Computed properties of ZrVFe2Ir2Ga2 (P-4m2)

ZrVFe2Ir2Ga2 was built from HfTiFe2Ir2Ga2 (P-4m2) by replacing Hf by Zr, then replacing Ti by V.

Method
PBEsol: plane-wave DFT (GPAW), gave the structure
MACE-MPA-0: machine-learned potential, relaxed for itself
r2SCAN: meta-GGA DFT (VASP), relaxed for itself

Computing times, on virtual CPUs of a shared Intel Xeon server
Method | k-points | One run
PBEsol (GPAW) | 8×8×6 | 2.6 min on 8 CPUs
r2SCAN (VASP) | 8×8×6 | not given
MACE-MPA-0 | n/a | under 1 s on 1 CPU
PBEsol+DMFT (w2dynamics) | 10×10×6 | not given
One run is the wall time to compute the 8-atom cell from scratch, at fixed geometry with those k-points, plus any analysis of its bands, orbitals and charges, which differs between methods. DMFT's k-points and times are for primitive cells, which can have fewer atoms, and one run covers its bands and all the iterations of its loop.

The density of states is a broadened average over interpolated bands, and can be 20% or more from the value at the Fermi level itself. The spins were started parallel, and another order may lie lower.

Structure
The crystal is tetragonal (P-4m2). Its primitive cell in extended XYZ format, in Å:
8
Lattice="0 -4.1474 0 4.1474 0 0 0 0 6.3622" pbc="T T T"
V 2.074 -2.074 3.181
Fe 0 -2.074 1.749
Fe 2.074 0 4.614
Ga 2.074 -2.074 0
Ga 0 0 3.181
Zr 0 0 0
Ir 0 -2.074 4.669
Ir 2.074 0 1.693

Stability
At 0 K, MACE-MPA-0 finds no imaginary vibration in a supercell of 64 atoms.

Properties
Property | Method and value
Formation energy (eV/atom) | PBEsol gives −0.458, MACE-MPA-0 gives −0.411, r2SCAN gives −0.436
Spin moment per atom (μB) | PBEsol gives 0.12, r2SCAN gives 0.17
Volume per atom (Å³) | PBEsol gives 13.68, MACE-MPA-0 gives 14.25, r2SCAN gives 13.96
Bulk modulus (GPa) | MACE-MPA-0 gives 178
Density of states at E_F (states/eV per atom) | PBEsol gives 0.42, r2SCAN gives 0.39

It has no band gap in PBEsol, and the states at the Fermi level are mainly Fe d and V d. Dynamical mean-field theory (PBEsol+DMFT in w2dynamics; U = 6.6 eV and J = 0.82 eV on Fe d; U = 4.9 eV and J = 0.64 eV on V d) describes the paramagnet at 600 K. Such results depend on U and J. The paramagnet is a Fermi liquid. It has a mass enhancement of 1.9 and no large unscreened d moment.